CsRbLi4P2 (Pmm2)

This crystal was derived from CsRbLi4As2 (Pmm2) by replacing As by P.

Method
The geometry is from HSE06 (our DFT code, 420 eV cutoff) under symmetry constraints. Values from r2SCAN (our DFT code), rVV10+SOC (our DFT code) and the machine-learned potential PET-MAD-S 1.6+D3(BJ) follow a separate relaxation.

Computing times, on virtual CPUs of a shared AMD EPYC server
Method | k-points | One run
HSE06 (our DFT code) | 5×4×4 | 70 s on 2 CPUs
r2SCAN (our DFT code) | 5×4×4 | 50 s on 1 CPU
rVV10+SOC (our DFT code) | 5×4×4 | 59 s on 1 CPU
MVS (VASP) | 5×4×4 | not given
DD-r2SCANH (our DFT code) | 3×2×2 | 48 s on 1 CPU
PET-MAD-S 1.6+D3(BJ) | n/a | under 1 s on 1 CPU
One run is the wall time to compute the 8-atom cell from scratch, at fixed geometry with those k-points, plus any analysis of its bands, orbitals and charges, which differs between methods. One run of DD-r2SCANH (our DFT code) leaves out the run for its permittivity.

The formation energy's elemental references include orthorhombic P.

Structure
The crystal is orthorhombic (Pmm2). Its primitive cell in POSCAR format:
CsRbLi4P2
1.0
4.3402 0 0
0 6.8672 0
0 0 6.4881
Li P Rb Cs
4 2 1 1
Direct
0 0.1849 0.5193
0 0.8151 0.5193
0.5 0.3156 0.6741
0.5 0.6844 0.6741
0 0.5 0.7212
0.5 0 0.4748
0.5 0.5 0.1915
0 0 0.0049

Properties
Property | HSE06 | r2SCAN | rVV10+SOC | PET-MAD-S 1.6+D3(BJ)
Band gap (eV) | 1.49 | 1.21 | 0.71 | n/a
Formation energy (eV/atom) | −0.595 | −0.651 | −0.603 | −0.671
Volume per atom (Å³) | 24.17 | 24.35 | 24.17 | 23.49
Bulk modulus (GPa) | n/a | n/a | 22 | 23
Harmonic-mean electron mass (m_e) | n/a | 0.309 | 0.264 | n/a
Shear modulus (GPa) | n/a | n/a | 12 | 15
Debye temperature from elasticity (K) | n/a | n/a | 249 | 271

In HSE06 the gap is direct. The hybrid DD-r2SCANH in our DFT code disagrees on the band gap, giving 2.10 eV.

Stability
At 0 K, HSE06 finds no imaginary vibration at the zone centre.